Computed properties of LaNaSeSO8 (P3m1)

This crystal was derived from LaAgS2O8 (P-3m1) by replacing 50% of the S by Se in an ordered pattern, then replacing Ag by Na.

How was it computed?
r2SCAN: meta-GGA DFT (VASP), gave the structure
G0W0@r2SCAN: many-body GW (VASP), at the r2SCAN geometry

Computing times, on virtual CPUs of a shared AMD EPYC server
Method | k-points | One run
r2SCAN (VASP) | 6×6×4 | not given
r2SCAN (GPAW) | 6×6×4 | 7.4 min on 8 CPUs
SCAN (VASP) | 6×6×4 | not given
TM (VASP) | 6×6×4 | not given
TPSSh (VASP) | 3×3×2 | not given
HSE06 (VASP) | 3×3×2 | not given
G0W0@r2SCAN (VASP) | 3×3×2 | not given
evGW@r2SCAN (VASP) | 3×3×2 | not given
G0W0+BSE (VASP) | 5×5×3 | not given
One run is the wall time to compute the 12-atom cell from scratch, at fixed geometry with those k-points, plus any analysis of its bands, orbitals and charges, which differs between methods. The time of a method with +BSE in its name includes its semilocal bands and screening, but not the run whose gap it borrows.

A machine-learned potential finds that this structure, once disturbed, distorts and gains at least 11 meV per atom. The G0W0@r2SCAN gap is rough, as its basis and k-mesh aren't fully converged. The formation energy's elemental references include the S8 molecule.

Where are the atoms?
The crystal is trigonal (P3m1). Its primitive cell in POSCAR format:
LaNaSeSO8
1.0
-2.6674 4.62 0
-2.6674 -4.62 0
0 0 7.3464
O Se S Na La
8 1 1 1 1
Direct
0.3333 0.6667 0.524
0.6667 0.3333 0.4978
0.164 0.836 0.2306
0.8181 0.1819 0.7642
0.164 0.3281 0.2306
0.8181 0.6361 0.7642
0.6719 0.836 0.2306
0.3639 0.1819 0.7642
0.3333 0.6667 0.2978
0.6667 0.3333 0.7006
0 0 0.9907
0 0 0.5046

What is known of its stability?
At 0 K, the machine-learned potential SevenNet-l3i5 finds it unstable, with imaginary vibration at the zone centre (down to 86i cm⁻¹).

What does the calculation predict?
Property | Method and value
Band gap (eV) | r2SCAN gives 4.58, G0W0@r2SCAN gives 7.65
Formation energy (eV/atom) | r2SCAN gives −1.973
Volume per atom (Å³) | r2SCAN gives 15.09
Harmonic-mean electron mass (m_e) | r2SCAN gives 0.964

In r2SCAN the gap is direct; the valence edge is mainly O p; the conduction edge is mainly O p and La f. In GPAW, r2SCAN gives a harmonic-mean electron mass of 1.059 m_e. evGW@r2SCAN tends to overestimate gaps. The self-consistent evGW@r2SCAN in the program VASP gives a band gap of 8.69 eV.